Computed properties of MoZn4 (Im-3m)

This crystal was built from MoIn4 (Im-3m) by replacing In by Zn.

Method
The geometry is from r2SCAN (our DFT code, 500 eV cutoff) under symmetry constraints. Values from the hybrid HSE06 (our DFT code) and PBEsol (our DFT code) follow a separate relaxation.

Computing times, on virtual CPUs of a shared AMD EPYC server
Method | k-points | One run
r2SCAN (our DFT code) | 9×9×9 | 35 s on 1 CPU
r2SCAN (GPAW) | 9×9×9 | not given
PBEsol (our DFT code) | 9×9×9 | 25 s on 1 CPU
TM (VASP) | 9×9×9 | not given
r2SCAN (our DFT code, second run) | 9×9×9 | 29 s on 1 CPU
HISS (our DFT code) | 7×7×7 | 89 s on 8 CPUs
HSE06 (our DFT code) | 7×7×7 | 1.8 min on 8 CPUs
PBEsol+DMFT (w2dynamics) | 12×12×12 | not given
One run is the wall time to compute the 5-atom cell from scratch, at fixed geometry with those k-points, plus any analysis of its bands, orbitals and charges, which differs between methods. DMFT's k-points and times are for primitive cells, which can have fewer atoms, and one run covers its bands and all the iterations of its loop.

A machine-learned potential finds that this structure, once disturbed, distorts and gains at least 455 meV per atom. r2SCAN tends to overstate a metal's moments. HSE06 tends to make a metal's bands too wide and its moments too large, so a GGA is often nearer to measurement. Bulk MoZn4 was computed with parallel spins. At its relaxed geometry under PBEsol, the lower of two antiparallel starts ends about 50 meV per magnetic atom higher, and no other order was tried. That test may not hold for r2SCAN, which finds much larger moments.

Structure
The crystal is cubic, Im-3m (No. 229), with a = 5.918 Å. Its sites are Mo 2a (0, 0, 0); Zn 8c (1/4, 1/4, 1/4).

Stability
At 0 K, r2SCAN finds it unstable, with imaginary vibration at the zone centre (down to 36i cm⁻¹), though the hybrid HISS in our DFT code finds no imaginary vibration at the zone centre. In r2SCAN it is unstable against its elements.

Properties
Property | Method and value
Formation energy (eV/atom) | r2SCAN gives 0.634, PBEsol gives 0.708
Spin moment per atom (μB) | r2SCAN gives 0.42, HSE06 gives 0.76, PBEsol gives 0.34
Volume per atom (Å³) | r2SCAN gives 20.72, PBEsol gives 20.16
Bulk modulus (GPa) | PBEsol gives 66

It has no band gap in r2SCAN, and the states at the Fermi level are mainly Mo d and Zn p. It has none in HISS or HSE06 either. Dynamical mean-field theory (PBEsol+DMFT in w2dynamics; U = 3.2 eV and J = 0.53 eV on Mo d) describes the paramagnet at 600 K. Such results depend on U and J. The paramagnet is a bad metal, in which d electrons of Mo scatter too strongly to form quasiparticles, so it has no mass enhancement. It has unscreened d moments of up to 1.5 μB.